Computed properties of MgCdZn4O6 (P2/m)

The starting structure is that of MgZn2O3 (P-3m1), with half of the Mg replaced by Cd in one ordered arrangement.

Method
Structure relaxed by r2SCAN in the program VASP. Also run on that structure: the hybrid HSE06@PBE (GPAW). Relaxed separately: PBEsol (VASP).

Computing times, on virtual CPUs of a shared server
Method | k-points | One run
r2SCAN (VASP) | 5×9×4 | not given
r2SCAN (GPAW) | 5×9×4 | 7.1 min on 8 CPUs
PBEsol (VASP) | 5×9×4 | not given
mBJ (VASP) | 5×9×4 | not given
HSE06@PBE (GPAW) | 3×5×2 | 4.2 min on 4 CPUs
One run is the wall time to compute the 12-atom cell from scratch, at fixed geometry with those k-points, plus any analysis of its bands, orbitals and charges, which differs between methods.

The HSE06@PBE k-mesh misses a band edge, which was reached by a step of 0.18 eV along the r2SCAN bands.

Structure
{"space_group": "P2/m (No. 10)", "abc_angstrom": [5.362, 3.069, 7.515], "angles": [90, 90, 90], "sites": [["O", "2m", 0.3151, 0, 0.1828], ["O", "2n", 0.1519, 0.5, 0.8308], ["O", "1c", 0, 0, 0.5], ["O", "1h", 0.5, 0.5, 0.5], ["Mg", "1a", 0, 0, 0], ["Zn", "2m", 0.332, 0, 0.6624], ["Zn", "2n", 0.1641, 0.5, 0.3385], ["Cd", "1e", 0.5, 0.5, 0]]}

Properties
Property | Method and value
Band gap (eV) | r2SCAN gives 1.27, HSE06@PBE gives 2.36, PBEsol gives 0.61
Formation energy (eV/atom) | r2SCAN gives −1.708, PBEsol gives −1.531
Volume per atom (Å³) | r2SCAN gives 10.30, PBEsol gives 10.28
Bulk modulus (GPa) | PBEsol gives 173
Harmonic-mean electron mass (m_e) | r2SCAN gives 0.218, PBEsol gives 0.184
Shear modulus (GPa) | PBEsol gives 63

In r2SCAN the gap is indirect; the valence edge is mainly O p and Zn d; the conduction edge is mainly Zn s and O s.

Stability
At 0 K, PBEsol finds no imaginary vibration at the zone centre.